Relaxed structures from a DFT study of interstitial W in Ta3N5 (Cmcm)

They can include metastable forms and reference structures, such as a clean host or a free molecule. Learned potentials proposed many of the starting structures, and made any amorphous part.

A periodic cell (N50Ta30W, charge +2), relaxed in HSE06:
81
Lattice="0 -10.2616 0 0 0 10.2984 -9.6807 -5.1308 0" pbc="T T T"
Ta -7.778 -11.654 0.618
Ta -3.848 -11.65 0.614
Ta -5.814 -6.462 0.597
Ta -1.947 -6.519 0.631
Ta -0.006 -1.387 0.638
N -7.737 -7.118 0.74
N -3.904 -7.122 0.735
N -0.024 -7.087 0.786
N -1.934 -1.977 0.773
N -5.814 -12.023 0.954
N -5.811 -4.582 1.144
N -0.044 -9.788 1.199
N -1.915 -4.662 1.204
N -7.469 -9.776 1.275
N -4.18 -9.781 1.267
N -7.796 -12.86 2.574
W -5.841 -10.4 2.581
Ta -0.039 -8.275 2.571
Ta -7.655 -8.136 2.574
Ta -4.001 -8.15 2.569
N -2.006 -7.59 2.571
N -9.647 -7.545 2.571
N -5.826 -7.206 2.571
Ta -1.932 -3.155 2.573
Ta -5.822 -3.132 2.571
N -3.835 -2.579 2.574
N -7.465 -9.776 3.874
N -4.167 -9.786 3.873
N -0.046 -9.788 3.949
N -1.909 -4.664 3.944
N -5.801 -4.587 4
N -5.816 -12.032 4.204
N -7.739 -7.119 4.403
N -3.906 -7.124 4.407
N -0.027 -7.091 4.36
N -1.933 -1.978 4.372
Ta -7.783 -11.66 4.531
Ta -3.851 -11.654 4.53
Ta -1.95 -6.521 4.517
Ta -0.009 -1.386 4.513
Ta -5.817 -6.465 4.553
Ta -7.75 -8.873 5.789
Ta -3.885 -8.871 5.786
Ta -0.009 -8.91 5.764
Ta -5.817 -3.784 5.815
Ta -1.943 -3.776 5.761
N -7.735 -13.366 5.88
N -1.947 -8.3 5.899
N -5.814 -8.233 5.927
N 0.001 -3.164 5.899
N -3.892 -3.108 5.888
N -7.83 -10.73 6.343
N -3.807 -10.729 6.343
N -9.65 -5.618 6.372
N -5.83 -5.573 6.42
N -1.988 -5.623 6.367
N -5.812 -12.885 7.723
Ta -7.752 -12.236 7.724
Ta -3.856 -12.239 7.72
N -7.748 -7.888 7.722
N -3.876 -7.883 7.722
N 0 -7.822 7.723
Ta -5.805 -7.159 7.721
Ta -1.914 -7.138 7.723
N -1.94 -2.7 7.724
Ta -0.015 -2.007 7.723
N -5.816 -5.577 9.023
N -7.817 -10.729 9.102
N -3.796 -10.729 9.098
N -9.649 -5.617 9.072
N -1.978 -5.621 9.075
N -1.946 -8.299 9.549
N -5.816 -8.231 9.517
N 0 -3.164 9.548
N -7.733 -13.366 9.565
Ta -5.817 -3.788 9.616
N -3.895 -3.103 9.562
Ta -7.75 -8.868 9.654
Ta -3.885 -8.871 9.652
Ta -0.01 -8.908 9.677
Ta -1.944 -3.773 9.681

A periodic cell (N50Ta30W, charge +4), relaxed in HSE06:
81
Lattice="0 -10.2616 0 0 0 10.2984 -9.6807 -5.1308 0" pbc="T T T"
Ta -5.746 -6.583 0.544
Ta -0.077 -1.453 0.541
Ta -3.899 -11.658 0.616
Ta -7.747 -11.625 0.612
Ta -1.921 -6.533 0.628
N -5.835 -12.301 0.75
N -9.669 -12.31 0.752
N -3.851 -7.118 0.773
N -1.974 -1.976 0.779
N -7.751 -6.927 0.895
N -7.743 -9.75 1.159
N -3.89 -9.8 1.208
N -1.935 -4.669 1.204
N -9.299 -14.981 1.296
N -6.191 -4.714 1.287
Ta -9.613 -13.343 2.569
Ta -5.894 -13.345 2.57
N -7.758 -12.474 2.572
Ta -7.767 -8.278 2.572
Ta -3.863 -8.274 2.57
N -1.908 -7.609 2.568
N -5.812 -7.537 2.571
W -7.746 -5.51 2.577
Ta -1.98 -3.145 2.57
N -3.925 -2.523 2.57
N -0.012 -2.43 2.575
N -9.305 -14.983 3.848
N -6.188 -4.719 3.849
N -3.886 -9.801 3.936
N -1.924 -4.668 3.939
N -7.743 -9.755 3.981
N -7.75 -6.932 4.256
N -9.669 -12.313 4.387
N -5.836 -12.307 4.394
N -3.848 -7.116 4.365
N -1.977 -1.978 4.364
Ta -3.9 -11.66 4.526
Ta -7.749 -11.629 4.536
Ta -1.921 -6.532 4.518
Ta -5.742 -6.581 4.599
Ta -0.08 -1.456 4.6
Ta -9.661 -14.02 5.79
Ta -7.748 -8.935 5.796
Ta -3.852 -8.936 5.767
Ta -5.832 -3.755 5.794
Ta -1.963 -3.811 5.771
N -7.747 -13.381 5.929
N -9.671 -8.252 5.875
N -5.819 -8.251 5.878
N -1.922 -8.319 5.894
N -3.886 -3.193 5.896
N -3.908 -10.779 6.363
N -7.755 -10.727 6.404
N -5.687 -5.607 6.354
N -1.914 -5.649 6.367
N -0.12 -0.478 6.353
N -9.676 -13.051 7.724
N -5.813 -13.044 7.718
Ta -7.737 -12.294 7.72
N -3.873 -7.866 7.723
N -7.744 -7.772 7.72
Ta -1.949 -7.171 7.721
Ta -5.783 -7.122 7.719
N -1.931 -2.731 7.72
Ta -3.846 -2.043 7.723
Ta -0.01 -1.992 7.72
N -7.754 -10.729 9.043
N -3.903 -10.778 9.074
N -5.692 -5.608 9.084
N -1.908 -5.647 9.073
N -0.122 -0.478 9.088
N -7.745 -13.38 9.511
N -3.888 -3.19 9.548
Ta -9.663 -14.015 9.645
Ta -7.749 -8.934 9.632
N -1.924 -8.32 9.552
N -9.672 -8.25 9.567
N -5.822 -8.248 9.562
Ta -3.853 -8.934 9.671
Ta -5.837 -3.759 9.652
Ta -1.965 -3.809 9.67

A periodic cell (N50Ta30W, charge +6), relaxed in DD-RSH-CAM:
81
Lattice="0 -10.2616 0 0 0 10.2984 -9.6807 -5.1308 0" pbc="T T T"
Ta -7.747 -11.685 0.604
Ta -3.875 -11.656 0.602
Ta -5.729 -6.583 0.586
Ta -1.942 -6.523 0.611
Ta -0.088 -1.453 0.583
N -5.82 -12.3 0.745
N -0.002 -7.175 0.745
N -3.862 -7.096 0.776
N -1.957 -1.955 0.782
N -7.744 -9.757 1.108
N -3.858 -9.8 1.187
N -7.749 -6.76 1.194
N -1.96 -4.666 1.185
N -9.311 -14.943 1.317
N -6.18 -4.681 1.308
Ta -5.793 -13.304 2.566
N -7.755 -12.617 2.569
Ta -7.768 -8.465 2.568
Ta -3.881 -8.331 2.569
Ta -0.038 -8.168 2.565
N -5.781 -7.709 2.572
N -1.933 -7.563 2.568
W -7.756 -5.357 2.591
Ta -1.954 -3.2 2.57
N -0.036 -2.6 2.575
N -3.892 -2.471 2.569
N -9.305 -14.949 3.821
N -6.19 -4.691 3.816
N -7.728 -9.759 4.034
N -3.855 -9.8 3.955
N -7.751 -6.769 3.967
N -1.951 -4.666 3.96
N -5.821 -12.312 4.396
N -0.002 -7.184 4.392
N -3.858 -7.095 4.362
N -1.963 -1.959 4.362
Ta -7.749 -11.69 4.539
Ta -3.88 -11.655 4.539
Ta -1.94 -6.525 4.534
Ta -5.726 -6.588 4.558
Ta -0.096 -1.459 4.56
Ta -3.883 -8.932 5.773
Ta -0.003 -8.873 5.803
N -9.624 -8.229 5.825
N -5.867 -8.228 5.835
Ta -1.935 -3.804 5.782
Ta -5.812 -3.741 5.809
N -7.746 -13.38 5.906
Ta -7.751 -9.001 5.89
N -1.948 -8.309 5.903
N -3.863 -3.182 5.904
N -5.714 -5.61 6.32
N -0.101 -0.481 6.321
N -7.771 -10.79 6.415
N -3.935 -10.767 6.374
N -1.891 -5.635 6.379
N -5.805 -13.069 7.718
Ta -7.742 -12.345 7.721
N -0.004 -7.943 7.721
N -7.747 -7.815 7.72
N -3.914 -7.835 7.721
Ta -1.969 -7.164 7.721
Ta -5.793 -7.084 7.719
N -1.892 -2.702 7.721
Ta -3.834 -2.032 7.724
Ta -0.004 -1.949 7.721
N -7.751 -10.791 9.026
N -3.924 -10.763 9.062
N -5.707 -5.61 9.116
N -1.889 -5.633 9.061
N -0.097 -0.481 9.118
N -7.745 -13.383 9.533
Ta -7.748 -8.999 9.539
N -1.949 -8.309 9.543
N -3.863 -3.177 9.54
Ta -0.005 -8.873 9.644
N -9.623 -8.228 9.615
N -5.871 -8.226 9.608
Ta -5.816 -3.747 9.645
Ta -3.883 -8.927 9.668
Ta -1.935 -3.802 9.66

A periodic cell (N50Ta30W, charge +5, net moment 1 μB), relaxed in DD-RSH-CAM:
81
Lattice="0 -10.2616 0 0 0 10.2984 -9.6807 -5.1308 0" pbc="T T T"
Ta -7.747 -11.661 0.609
Ta -3.882 -11.66 0.609
Ta -5.744 -6.588 0.565
Ta -1.934 -6.528 0.618
Ta -0.074 -1.454 0.563
N -9.677 -12.312 0.743
N -5.825 -12.309 0.743
N -3.856 -7.107 0.779
N -1.964 -1.969 0.782
N -7.75 -6.858 1.047
N -7.744 -9.761 1.136
N -3.873 -9.804 1.196
N -1.946 -4.67 1.195
N -9.298 -14.956 1.307
N -6.2 -4.694 1.3
Ta -9.676 -13.313 2.568
Ta -5.833 -13.318 2.569
N -7.756 -12.513 2.571
Ta -7.768 -8.387 2.57
Ta -3.877 -8.306 2.569
N -5.793 -7.639 2.571
N -1.919 -7.588 2.568
W -7.752 -5.388 2.579
Ta -1.96 -3.175 2.571
N -3.908 -2.493 2.57
N -0.027 -2.528 2.574
N -9.299 -14.961 3.831
N -6.199 -4.701 3.83
N -3.87 -9.803 3.946
N -7.732 -9.763 4.009
N -1.936 -4.67 3.951
N -7.751 -6.862 4.106
N -9.678 -12.318 4.395
N -5.826 -12.316 4.399
N -3.854 -7.107 4.359
N -1.968 -1.971 4.361
Ta -7.748 -11.667 4.534
Ta -3.883 -11.658 4.534
Ta -1.935 -6.53 4.528
Ta -5.743 -6.588 4.577
Ta -0.078 -1.455 4.578
Ta -9.674 -14.008 5.805
Ta -7.75 -8.971 5.846
Ta -3.87 -8.935 5.769
Ta -1.946 -3.805 5.775
Ta -5.822 -3.745 5.806
N -7.747 -13.378 5.92
N -1.939 -8.314 5.901
N -9.645 -8.238 5.852
N -5.846 -8.237 5.857
N -3.872 -3.187 5.903
N -5.698 -5.608 6.334
N -0.114 -0.479 6.335
N -7.766 -10.756 6.412
N -3.918 -10.772 6.37
N -1.908 -5.64 6.373
N -5.809 -13.055 7.718
Ta -7.739 -12.317 7.719
N -0.001 -7.929 7.721
N -7.745 -7.793 7.722
N -3.897 -7.848 7.721
Ta -1.966 -7.165 7.721
Ta -5.789 -7.099 7.719
N -1.909 -2.714 7.721
Ta -3.835 -2.036 7.724
Ta -0.006 -1.968 7.721
N -7.751 -10.759 9.032
N -3.911 -10.77 9.068
N -5.695 -5.608 9.103
N -1.901 -5.64 9.067
N -0.112 -0.478 9.105
N -7.746 -13.38 9.519
N -1.94 -8.315 9.545
N -3.872 -3.184 9.542
Ta -9.676 -14.007 9.639
Ta -7.75 -8.972 9.586
N -9.646 -8.237 9.59
N -5.85 -8.236 9.586
Ta -5.826 -3.749 9.642
Ta -3.871 -8.93 9.672
Ta -1.948 -3.806 9.667

A periodic cell (N50Ta30W, charge +4, net moment 2 μB), relaxed in DD-RSH-CAM:
81
Lattice="0 -10.2616 0 0 0 10.2984 -9.6807 -5.1308 0" pbc="T T T"
Ta -7.757 -11.675 0.607
Ta -3.878 -11.671 0.607
Ta -5.773 -6.571 0.594
Ta -1.959 -6.539 0.616
Ta -0.061 -1.441 0.595
N -5.831 -12.303 0.743
N -0.014 -7.175 0.745
N -3.878 -7.128 0.773
N -1.963 -1.982 0.781
N -7.759 -6.878 1.045
N -7.755 -9.777 1.135
N -3.87 -9.819 1.196
N -1.974 -4.684 1.193
N -9.365 -14.946 1.295
N -6.158 -4.685 1.288
Ta -5.828 -13.309 2.57
N -7.769 -12.542 2.572
Ta -7.777 -8.39 2.568
Ta -3.901 -8.326 2.57
Ta -0.029 -8.171 2.571
N -5.793 -7.719 2.57
N -1.94 -7.573 2.57
W -7.766 -5.341 2.578
Ta -1.961 -3.189 2.569
N -0.046 -2.611 2.572
N -3.912 -2.483 2.569
N -9.36 -14.947 3.848
N -6.154 -4.69 3.849
N -3.861 -9.82 3.948
N -7.741 -9.777 4.006
N -1.969 -4.685 3.951
N -7.76 -6.886 4.11
N -5.832 -12.307 4.398
N -0.014 -7.177 4.395
N -3.877 -7.128 4.366
N -1.966 -1.987 4.361
Ta -7.759 -11.675 4.538
Ta -3.88 -11.672 4.535
Ta -5.775 -6.575 4.547
Ta -1.961 -6.539 4.53
Ta -0.064 -1.445 4.547
Ta -7.76 -8.986 5.841
Ta -3.888 -8.938 5.767
Ta -0.011 -8.896 5.796
Ta -5.824 -3.766 5.793
Ta -1.947 -3.81 5.77
N -7.754 -13.396 5.916
N -9.654 -8.253 5.855
N -5.856 -8.254 5.862
N -1.95 -8.324 5.904
N -3.88 -3.198 5.904
N -5.732 -5.627 6.335
N -0.102 -0.497 6.333
N -7.776 -10.772 6.414
N -3.933 -10.78 6.37
N -1.911 -5.646 6.376
N -5.816 -13.063 7.72
Ta -7.746 -12.336 7.721
N -3.902 -7.857 7.722
N -0.01 -7.938 7.721
N -7.753 -7.816 7.721
Ta -1.968 -7.174 7.721
Ta -5.801 -7.12 7.718
N -1.92 -2.72 7.721
Ta -3.848 -2.045 7.722
Ta -0.009 -1.987 7.721
N -7.759 -10.774 9.031
N -3.922 -10.779 9.066
N -5.729 -5.627 9.102
N -1.908 -5.645 9.065
N -0.092 -0.497 9.106
N -7.756 -13.398 9.525
N -1.951 -8.325 9.54
N -3.88 -3.196 9.54
Ta -7.758 -8.984 9.589
Ta -0.012 -8.895 9.647
N -9.654 -8.253 9.586
N -5.859 -8.251 9.584
Ta -5.826 -3.768 9.647
Ta -3.888 -8.936 9.674
Ta -1.948 -3.808 9.668

A periodic cell (N50Ta30W, charge +3, net moment 1 μB), relaxed in DD-RSH-CAM:
81
Lattice="0 -10.2616 0 0 0 10.2984 -9.6807 -5.1308 0" pbc="T T T"
Ta -7.804 -11.671 0.583
Ta -3.834 -11.667 0.58
Ta -5.816 -6.465 0.607
Ta -1.957 -6.512 0.627
Ta -0.004 -1.382 0.631
N -7.74 -7.142 0.743
N -3.906 -7.131 0.743
N -0.033 -7.082 0.784
N -1.927 -1.972 0.771
N -5.815 -12.024 0.935
N -0.027 -9.782 1.2
N -1.938 -4.655 1.205
N -5.814 -4.585 1.152
N -7.41 -9.797 1.291
N -4.192 -9.798 1.275
N -7.795 -12.788 2.575
W -5.814 -10.474 2.579
Ta -0.047 -8.271 2.571
Ta -3.986 -8.164 2.57
Ta -7.686 -8.15 2.573
N -2.003 -7.601 2.571
N -9.654 -7.55 2.571
N -5.836 -7.251 2.572
Ta -5.84 -3.121 2.573
Ta -1.942 -3.143 2.572
N -3.848 -2.499 2.573
N -7.41 -9.799 3.855
N -4.18 -9.804 3.864
N -0.024 -9.783 3.948
N -1.931 -4.656 3.942
N -5.808 -4.591 3.993
N -5.816 -12.03 4.221
N -7.742 -7.145 4.4
N -3.908 -7.135 4.4
N -0.036 -7.086 4.362
N -1.926 -1.973 4.372
Ta -5.818 -6.47 4.543
Ta -1.959 -6.512 4.519
Ta -0.007 -1.383 4.518
Ta -7.808 -11.675 4.564
Ta -3.835 -11.668 4.565
Ta -7.738 -8.863 5.797
Ta -3.888 -8.867 5.79
Ta -0.019 -8.912 5.769
Ta -5.815 -3.783 5.811
Ta -1.933 -3.778 5.767
N -7.735 -13.355 5.874
N -9.676 -8.293 5.9
N -1.949 -8.298 5.9
N -5.811 -8.228 5.93
N -3.89 -3.104 5.888
N -7.851 -10.721 6.343
N -3.788 -10.722 6.352
N -9.654 -5.617 6.372
N -5.828 -5.572 6.412
N -1.982 -5.622 6.366
N -9.677 -12.955 7.723
N -5.816 -12.88 7.722
Ta -7.755 -12.226 7.723
Ta -3.855 -12.234 7.721
N -7.744 -7.892 7.723
N -3.875 -7.883 7.721
Ta -5.799 -7.148 7.721
Ta -1.912 -7.138 7.724
N -1.94 -2.699 7.724
Ta -0.018 -2.007 7.722
N -5.819 -5.575 9.034
N -7.845 -10.72 9.101
N -3.783 -10.722 9.091
N -9.652 -5.616 9.071
N -1.972 -5.62 9.075
N -9.676 -8.293 9.548
N -1.948 -8.295 9.548
N -5.811 -8.226 9.513
N -7.733 -13.354 9.571
Ta -7.739 -8.859 9.646
Ta -5.815 -3.785 9.621
N -3.894 -3.099 9.56
Ta -3.89 -8.868 9.652
Ta -0.02 -8.91 9.673
Ta -1.934 -3.774 9.676

A periodic cell (N50Ta30W, charge +2), relaxed in DD-RSH-CAM:
81
Lattice="0 -10.2616 0 0 0 10.2984 -9.6807 -5.1308 0" pbc="T T T"
Ta -7.778 -11.654 0.617
Ta -3.847 -11.649 0.613
Ta -5.814 -6.463 0.6
Ta -1.946 -6.519 0.632
Ta -0.006 -1.386 0.639
N -7.738 -7.12 0.742
N -3.903 -7.123 0.737
N -0.023 -7.087 0.787
N -1.934 -1.977 0.774
N -5.814 -12.024 0.954
N -5.811 -4.583 1.143
N -0.044 -9.788 1.198
N -1.916 -4.662 1.203
N -7.468 -9.777 1.276
N -4.182 -9.782 1.267
N -7.796 -12.863 2.574
W -5.841 -10.405 2.581
Ta -0.038 -8.277 2.571
Ta -3.997 -8.152 2.569
Ta -7.659 -8.138 2.574
N -2.004 -7.591 2.571
N -9.649 -7.545 2.571
N -5.826 -7.213 2.571
Ta -1.934 -3.158 2.573
Ta -5.823 -3.133 2.571
N -3.835 -2.58 2.574
N -7.463 -9.777 3.873
N -4.168 -9.787 3.872
N -0.045 -9.788 3.95
N -1.908 -4.664 3.945
N -5.8 -4.588 4
N -5.816 -12.034 4.204
N -7.739 -7.121 4.401
N -3.905 -7.126 4.405
N -0.027 -7.092 4.359
N -1.934 -1.978 4.37
Ta -7.783 -11.659 4.532
Ta -3.851 -11.653 4.531
Ta -1.95 -6.52 4.516
Ta -0.01 -1.386 4.512
Ta -5.817 -6.466 4.551
Ta -7.751 -8.873 5.79
Ta -3.885 -8.87 5.787
Ta -0.01 -8.909 5.766
Ta -5.817 -3.786 5.816
Ta -1.943 -3.775 5.762
N -7.735 -13.365 5.881
N -1.947 -8.299 5.901
N -5.814 -8.232 5.928
N 0.001 -3.162 5.9
N -3.892 -3.108 5.89
N -7.83 -10.728 6.343
N -3.806 -10.728 6.343
N -9.651 -5.617 6.372
N -5.83 -5.574 6.419
N -1.988 -5.621 6.367
N -5.812 -12.884 7.723
Ta -7.751 -12.234 7.725
Ta -3.856 -12.237 7.72
N -7.748 -7.887 7.722
N -3.876 -7.882 7.722
N 0 -7.819 7.723
Ta -5.804 -7.158 7.721
Ta -1.914 -7.135 7.723
N -1.94 -2.697 7.724
Ta -0.015 -2.004 7.723
N -5.816 -5.578 9.024
N -7.818 -10.728 9.102
N -3.795 -10.728 9.098
N -9.65 -5.616 9.072
N -1.977 -5.62 9.075
N -1.946 -8.297 9.548
N -5.816 -8.23 9.516
N 0.001 -3.163 9.547
N -7.732 -13.365 9.564
Ta -5.817 -3.79 9.614
N -3.896 -3.103 9.561
Ta -7.75 -8.867 9.653
Ta -3.885 -8.87 9.651
Ta -0.01 -8.907 9.675
Ta -1.944 -3.772 9.68

A periodic cell (N50Ta30W, charge +4), relaxed in DD-RSH-CAM:
81
Lattice="0 -10.2616 0 0 0 10.2984 -9.6807 -5.1308 0" pbc="T T T"
Ta -5.746 -6.583 0.546
Ta -0.077 -1.453 0.543
Ta -3.898 -11.658 0.617
Ta -7.747 -11.626 0.614
Ta -1.921 -6.533 0.629
N -9.669 -12.311 0.753
N -5.835 -12.302 0.75
N -3.851 -7.119 0.774
N -1.974 -1.976 0.781
N -7.751 -6.929 0.898
N -7.743 -9.751 1.158
N -3.889 -9.801 1.207
N -1.936 -4.669 1.204
N -9.3 -14.982 1.296
N -6.19 -4.715 1.286
Ta -9.611 -13.345 2.569
Ta -5.896 -13.347 2.57
N -7.758 -12.474 2.572
Ta -7.767 -8.282 2.572
Ta -3.862 -8.276 2.57
N -1.907 -7.609 2.568
N -5.813 -7.541 2.571
W -7.746 -5.51 2.577
Ta -1.982 -3.147 2.569
N -3.926 -2.525 2.57
N -0.011 -2.434 2.575
N -9.307 -14.984 3.848
N -6.186 -4.72 3.849
N -3.885 -9.802 3.936
N -1.924 -4.669 3.94
N -7.742 -9.757 3.982
N -7.75 -6.934 4.254
N -9.67 -12.314 4.386
N -5.836 -12.308 4.393
N -3.848 -7.117 4.363
N -1.977 -1.978 4.362
Ta -3.9 -11.66 4.525
Ta -7.749 -11.631 4.534
Ta -1.921 -6.532 4.517
Ta -5.742 -6.581 4.598
Ta -0.079 -1.456 4.598
Ta -9.661 -14.019 5.792
Ta -7.747 -8.936 5.797
Ta -3.852 -8.935 5.768
Ta -5.832 -3.754 5.795
Ta -1.963 -3.81 5.772
N -7.747 -13.38 5.93
N -9.67 -8.25 5.876
N -1.922 -8.318 5.895
N -5.82 -8.25 5.879
N -3.886 -3.192 5.897
N -3.908 -10.777 6.363
N -7.756 -10.727 6.404
N -5.687 -5.606 6.354
N -1.915 -5.647 6.367
N -0.12 -0.478 6.353
N -9.676 -13.05 7.724
N -5.813 -13.043 7.718
Ta -7.737 -12.293 7.72
N -3.873 -7.864 7.723
N -7.744 -7.771 7.72
Ta -1.949 -7.168 7.721
Ta -5.783 -7.12 7.719
N -1.93 -2.728 7.72
Ta -3.846 -2.04 7.723
Ta -0.009 -1.989 7.72
N -7.755 -10.73 9.044
N -3.902 -10.777 9.074
N -5.692 -5.607 9.085
N -1.909 -5.646 9.073
N -0.122 -0.477 9.089
N -7.745 -13.379 9.51
N -3.888 -3.188 9.546
Ta -9.664 -14.015 9.643
Ta -7.75 -8.935 9.63
N -1.924 -8.319 9.551
N -9.671 -8.248 9.566
N -5.823 -8.247 9.562
Ta -3.853 -8.933 9.67
Ta -5.837 -3.758 9.651
Ta -1.966 -3.808 9.668
